Mg2Fe2AuGa7 (C2/c)

The starting structure is that of Mg3Co2Ga7 (C2/c), with Co replaced by Fe, and the Mg on one of its sites replaced by Au.

Method
VASP relaxed the atoms and the lattice in PBE, with PBE PAW potentials (Mg, Fe_pv, Ga_d, Au), a 520 eV cutoff, Gaussian smearing of 0.1 eV and 4×4×3 k-points along the computed cell's own vectors. The spins are collinear and spin–orbit coupling is left out, so no moment has an orbital part. An atom's moment is the part within a sphere round it, so the atoms' moments needn't add up to the cell's.

Computing times, on virtual CPUs of a shared Intel Xeon server
Method | k-points | Work | Runs | Total CPU time
PBE (VASP) | 4×4×3 | 1 cell of 24 atoms, relaxed | 5 | 5 h
A total includes any relaxation, mostly from another method's geometry, and further runs for band edges, spin states, other properties or references, whose cells and meshes can differ.

The atoms moved far, or the cell changed much in shape, as it relaxed. So its bonds may not be those of the starting structure. The PBE formation energy is against the pure elements, each relaxed by the same method, and has no fitted corrections. In a test on known compounds, such values lay typically 0.05 eV per atom from measured enthalpies, and over 0.18 in one case of ten. It doesn't show whether the crystal is stable against other compounds.

Results
Property | Method and value
Net spin moment of the 24-atom cell | PBE gives 0.00 μB
Formation energy | PBE gives −0.168 eV/atom
Volume | PBE gives 17.56 Å³ per atom

In PBE the state given has no atom with a moment of 0.1 μB or more, and no gap or one of under 0.1 eV. Its spins started with sizes of 3 μB on Fe. The crystal was first relaxed from a start with parallel spins, and two other patterns of signs were then tried at that geometry. Both ended with much the same moments as the first. An order that wasn't tried may lie lower. The relaxation kept the symmetry of the atoms and their starting spins. Any distortions of under 0.02 Å were then averaged out.

Structure
The crystal is monoclinic (C2/c). Its 24-atom cell in fractional coordinates:
a, b, c = 6.608, 6.608, 9.671 Å; α, β, γ = 91.17°, 91.17°, 93.05°
Mg 0.3075 0.2254 0.7015
Mg 0.7746 0.6925 0.7985
Mg 0.2254 0.3075 0.2015
Mg 0.6925 0.7746 0.2985
Fe 0.9681 0.5004 0.3549
Fe 0.4996 0.0319 0.1451
Fe 0.0319 0.4996 0.6451
Fe 0.5004 0.9681 0.8549
Ga 0.2524 0.7476 0.75
Ga 0.3077 0.5156 0.4823
Ga 0.066 0.4191 0.8889
Ga 0.4191 0.066 0.3889
Ga 0.5156 0.3077 0.9823
Ga 0.193 0.001 0.9911
Ga 0.999 0.807 0.5089
Ga 0.5809 0.934 0.6111
Ga 0.934 0.5809 0.1111
Ga 0.001 0.193 0.4911
Ga 0.807 0.999 0.0089
Ga 0.6923 0.4844 0.5177
Ga 0.4844 0.6923 0.0177
Ga 0.7476 0.2524 0.25
Au 0.7349 0.2651 0.75
Au 0.2651 0.7349 0.25

Spin moments in μB, in the same order of atoms:
PBE: 0.00 0.00 0.00 0.00 0.00 0.00 0.00 0.00 0.00 0.00 0.00 0.00 0.00 0.00 0.00 0.00 0.00 0.00 0.00 0.00 0.00 0.00 0.00 0.00